Relaxed structures: MnCo2Pt8

Biaxial strain was applied to MnCo2Pt8 in the (100) plane. Positive strain is tensile. Indices refer to the conventional cell of the ordered crystal (C2/m). The atoms and the rest of the lattice relaxed, so that the only stress is the imposed one.

MnCo2Pt8 (C2/m), -1% biaxial strain in the (100) plane, spin-polarized, relaxed in PBEsol (VASP):
{"group": "C2/m", "cell": {"a": 13.944, "b": 3.801, "c": 6.019, "beta": 105.02}, "sites": [["Co", "4i", 0.2264, 0.5, 0.629], ["Mn", "2a", 0, 0, 0], ["Pt", "4i", 0.0471, 0.5, 0.7299], ["Pt", "4i", 0.0974, 0, 0.4535], ["Pt", "4i", 0.1397, 0.5, 0.1917], ["Pt", "4i", 0.1826, 0, 0.9156]]}

MnCo2Pt8 (C2/m), -2% biaxial strain in the (100) plane, spin-polarized, relaxed in PBEsol (VASP):
{"group": "C2/m", "cell": {"a": 14.08, "b": 3.762, "c": 5.959, "beta": 104.48}, "sites": [["Co", "4i", 0.2268, 0.5, 0.628], ["Mn", "2a", 0, 0, 0], ["Pt", "4i", 0.0466, 0.5, 0.7307], ["Pt", "4i", 0.0972, 0, 0.4534], ["Pt", "4i", 0.1398, 0.5, 0.1907], ["Pt", "4i", 0.183, 0, 0.9138]]}

MnCo2Pt8 (C2/m), -3% biaxial strain in the (100) plane, spin-polarized, relaxed in PBEsol (VASP):
{"group": "C2/m", "cell": {"a": 14.229, "b": 3.724, "c": 5.898, "beta": 104.06}, "sites": [["Co", "4i", 0.2272, 0.5, 0.627], ["Mn", "2a", 0, 0, 0], ["Pt", "4i", 0.0461, 0.5, 0.7314], ["Pt", "4i", 0.097, 0, 0.4532], ["Pt", "4i", 0.1399, 0.5, 0.1896], ["Pt", "4i", 0.1835, 0, 0.9118]]}

MnCo2Pt8 (C2/m), -3% biaxial strain in the (100) plane, other dimensions held, spin-polarized, relaxed in PBEsol (VASP):
{"group": "C2/m", "cell": {"a": 13.792, "b": 3.724, "c": 5.898, "beta": 105.17}, "sites": [["Co", "4i", 0.2264, 0.5, 0.6292], ["Mn", "2a", 0, 0, 0], ["Pt", "4i", 0.0464, 0.5, 0.731], ["Pt", "4i", 0.0972, 0, 0.4533], ["Pt", "4i", 0.1398, 0.5, 0.1913], ["Pt", "4i", 0.1826, 0, 0.9146]]}
